LaIrPd (Imma)

LaIrPd was modelled from LaIrCu (Imma) by replacing Cu by Pd.

How was it computed?
r2SCAN: meta-GGA DFT (our DFT code), gave the structure
HSE06: hybrid DFT (our DFT code), relaxed for itself
PBEsol: plane-wave DFT (our DFT code), relaxed for itself
HISS+SOC: hybrid DFT (our DFT code), relaxed for itself

Computing times, on virtual CPUs of a shared AMD EPYC server
Method | k-points | One run
r2SCAN (our DFT code) | 10×10×10 | 95 s on 1 CPU
r2SCAN (GPAW) | 10×10×10 | not given
PBEsol (our DFT code) | 10×10×10 | 67 s on 1 CPU
r2SCAN+SOC (our DFT code) | 10×10×10 | 1.9 min on 2 CPUs
HSE06 (our DFT code) | 8×8×8 | 39 s on 8 CPUs
HISS+SOC (our DFT code) | 8×8×8 | 3.6 min on 16 CPUs
One run is the wall time to compute the 6-atom cell from scratch, at fixed geometry with those k-points, plus any analysis of its bands, orbitals and charges, which differs between methods.

HSE06 tends to make a metal's bands too wide and its moments too large, so a GGA is often nearer to measurement. HISS+SOC tends to make a metal's bands too wide and its moments too large, so a GGA is often nearer to measurement. HISS is a doubly range-separated hybrid on PBE, with exact exchange only at middle range. The density of states is a broadened average over interpolated bands, and can be 20% or more from the value at the Fermi level itself.

Where are the atoms?
{"space_group": "Imma (No. 74)", "abc_angstrom": [5.438, 5.473, 7.797], "angles": [90, 90, 90], "sites": [["Pd", "4c", 0.25, 0.25, 0.25], ["La", "4e", 0, 0.25, 0.6286], ["Ir", "4a", 0, 0, 0]]}

What does the calculation predict?
Property | r2SCAN | HSE06 | PBEsol | HISS+SOC
Formation energy (eV/atom) | −0.759 | −0.803 | −0.701 | n/a
Volume per atom (Å³) | 19.33 | 19.20 | 18.78 | 19.32
Density of states at E_F (states/eV per atom) | 0.60 | 0.47 | 0.64 | 0.42
Highest phonon at Γ (cm⁻¹) | n/a | 232 | 241 | n/a

It has no band gap in r2SCAN. It has none in HSE06 or HISS+SOC either.

What is known of its stability?
At 0 K, PBEsol finds no imaginary vibration at the zone centre, though the machine-learned potential PET-MAD-S 1.6 finds a vibration that is very soft or unstable.